Relaxed structures: Zr2TiSe6

One point defect at a time was put into Zr2TiSe6: Se vacancy (site 3 of 3); H interstitial. The perfect cell has 36 atoms. Its lattice was held, and the atoms relaxed.

Zr2TiSe6 (P-3m1), relaxed in r2SCAN+D3(BJ):
{"group": "P-3m1", "cell": {"a": 3.713, "c": 18.322}, "sites": [["Se", "2d", "1/3", "2/3", 0.079], ["Se", "2d", "1/3", "2/3", 0.4175], ["Se", "2d", "1/3", "2/3", 0.757], ["Ti", "1a", 0, 0, 0], ["Zr", "2c", 0, 0, 0.3303]]}

Zr2TiSe6 (P-3m1), relaxed in rVV10:
{"group": "P-3m1", "cell": {"a": 3.751, "c": 18.34}, "sites": [["Se", "2d", "1/3", "2/3", 0.0806], ["Se", "2d", "1/3", "2/3", 0.4192], ["Se", "2d", "1/3", "2/3", 0.7586], ["Ti", "1a", 0, 0, 0], ["Zr", "2c", 0, 0, 0.3303]]}

Zr2TiSe6 (P-3m1), relaxed in r2SCAN+D3(BJ)-ATM:
{"group": "P-3m1", "cell": {"a": 3.718, "c": 18.452}, "sites": [["Se", "2d", "1/3", "2/3", 0.2437], ["Se", "2d", "1/3", "2/3", 0.5831], ["Se", "2d", "1/3", "2/3", 0.9216], ["Ti", "1a", 0, 0, 0], ["Zr", "2c", 0, 0, 0.3303]]}

A neutral Se vacancy (site 3 of 3) in Zr2TiSe6 (P-3m1), 36-atom cell, relaxed in r2SCAN+D3(BJ):
{"group": "P3m1", "cell": {"a": 7.425, "c": 18.322}, "sites": [["Se", "1a", 0, 0, 0.2427], ["Se", "1a", 0, 0, 0.9204], ["Se", "1b", "1/3", "2/3", 0.0784], ["Se", "1b", "1/3", "2/3", 0.4173], ["Se", "1b", "1/3", "2/3", 0.7589], ["Se", "3d", 0.0032, 0.5016, 0.5828], ["Se", "3d", 0.332, 0.166, 0.418], ["Se", "3d", 0.3326, 0.1663, 0.7567], ["Se", "3d", 0.3335, 0.1667, 0.0784], ["Se", "3d", 0.5, 0, 0.9201], ["Se", "3d", 0.5005, 0.001, 0.2432], ["Ti", "1c", "2/3", "1/3", 0.9995], ["Ti", "3d", 0.1665, 0.3331, 0.9996], ["Zr", "1c", "2/3", "1/3", 0.3311], ["Zr", "1c", "2/3", "1/3", 0.6705], ["Zr", "3d", 0.1667, 0.3334, 0.3299], ["Zr", "3d", 0.1679, 0.3358, 0.6714]]}

A neutral Se vacancy (site 3 of 3) in Zr2TiSe6 (P-3m1), 36-atom cell, relaxed in rVV10:
{"group": "P3m1", "cell": {"a": 7.502, "c": 18.34}, "sites": [["Se", "1a", 0, 0, 0.2413], ["Se", "1a", 0, 0, 0.919], ["Se", "1b", "1/3", "2/3", 0.0801], ["Se", "1b", "1/3", "2/3", 0.419], ["Se", "1b", "1/3", "2/3", 0.7601], ["Se", "3d", 0.0033, 0.5017, 0.5806], ["Se", "3d", 0.3311, 0.1656, 0.7574], ["Se", "3d", 0.3316, 0.1658, 0.4198], ["Se", "3d", 0.3336, 0.1668, 0.08], ["Se", "3d", 0.5, 0, 0.9186], ["Se", "3d", 0.5006, 0.0012, 0.2419], ["Ti", "1c", "2/3", "1/3", 0.0002], ["Ti", "3d", 0.1666, 0.3333, 0.9997], ["Zr", "1c", "2/3", "1/3", 0.3317], ["Zr", "1c", "2/3", "1/3", 0.6689], ["Zr", "3d", 0.1667, 0.3335, 0.3301], ["Zr", "3d", 0.1694, 0.3388, 0.6713]]}

A neutral Se vacancy (site 3 of 3) in Zr2TiSe6 (P-3m1), 36-atom cell, relaxed in r2SCAN+D3(BJ)-ATM:
{"group": "P3m1", "cell": {"a": 7.437, "c": 18.452}, "sites": [["Se", "1a", 0, 0, 0.2434], ["Se", "1a", 0, 0, 0.9209], ["Se", "1b", "1/3", "2/3", 0.0777], ["Se", "1b", "1/3", "2/3", 0.4166], ["Se", "1b", "1/3", "2/3", 0.7586], ["Se", "3d", 0, 0.5, 0.9207], ["Se", "3d", 0.0032, 0.5016, 0.5837], ["Se", "3d", 0.3322, 0.1661, 0.4172], ["Se", "3d", 0.333, 0.1665, 0.7562], ["Se", "3d", 0.3334, 0.1667, 0.0778], ["Se", "3d", 0.5004, 0.0009, 0.2438], ["Ti", "1c", "2/3", "1/3", 0.999], ["Ti", "3d", 0.1664, 0.3329, 0.9996], ["Zr", "1c", "2/3", "1/3", 0.3309], ["Zr", "1c", "2/3", "1/3", 0.6708], ["Zr", "3d", 0.1667, 0.3334, 0.3299], ["Zr", "3d", 0.1677, 0.3354, 0.6716]]}

A neutral H interstitial in Zr2TiSe6 (P-3m1), 36-atom cell, relaxed in r2SCAN+D3(BJ):
{"group": "P-3m1", "cell": {"a": 7.425, "c": 18.322}, "sites": [["H", "1b", 0, 0, 0.5], ["Se", "2d", "1/3", "2/3", 0.2449], ["Se", "2d", "1/3", "2/3", 0.5806], ["Se", "2d", "1/3", "2/3", 0.9207], ["Se", "6i", 0.1624, 0.3248, 0.7519], ["Se", "6i", 0.1666, 0.3333, 0.0791], ["Se", "6i", 0.172, 0.3441, 0.423], ["Ti", "1a", 0, 0, 0], ["Ti", "3e", 0, 0.5, 0], ["Zr", "2c", 0, 0, 0.3437], ["Zr", "6i", 0.0018, 0.5009, 0.6684]]}

A neutral H interstitial in Zr2TiSe6 (P-3m1), 36-atom cell, relaxed in rVV10:
{"group": "P-3m1", "cell": {"a": 7.502, "c": 18.34}, "sites": [["H", "1b", 0, 0, 0.5], ["Se", "2d", "1/3", "2/3", 0.2418], ["Se", "2d", "1/3", "2/3", 0.5804], ["Se", "2d", "1/3", "2/3", 0.9191], ["Se", "6i", 0.1622, 0.3244, 0.7548], ["Se", "6i", 0.1666, 0.3332, 0.0807], ["Se", "6i", 0.1726, 0.3451, 0.4232], ["Ti", "1a", 0, 0, 0], ["Ti", "3e", 0, 0.5, 0], ["Zr", "2c", 0, 0, 0.3431], ["Zr", "6i", 0.0023, 0.5011, 0.67]]}

A neutral H interstitial in Zr2TiSe6 (P-3m1), 36-atom cell, relaxed in r2SCAN+D3(BJ)-ATM:
{"group": "P-3m1", "cell": {"a": 7.437, "c": 18.452}, "sites": [["H", "1b", 0, 0, 0.5], ["Se", "2d", "1/3", "2/3", 0.246], ["Se", "2d", "1/3", "2/3", 0.5808], ["Se", "2d", "1/3", "2/3", 0.9213], ["Se", "6i", 0.1621, 0.3242, 0.7505], ["Se", "6i", 0.1667, 0.3333, 0.0785], ["Se", "6i", 0.1724, 0.3447, 0.423], ["Ti", "1a", 0, 0, 0], ["Ti", "3e", 0, 0.5, 0], ["Zr", "2c", 0, 0, 0.345], ["Zr", "6i", 0.0019, 0.501, 0.668]]}
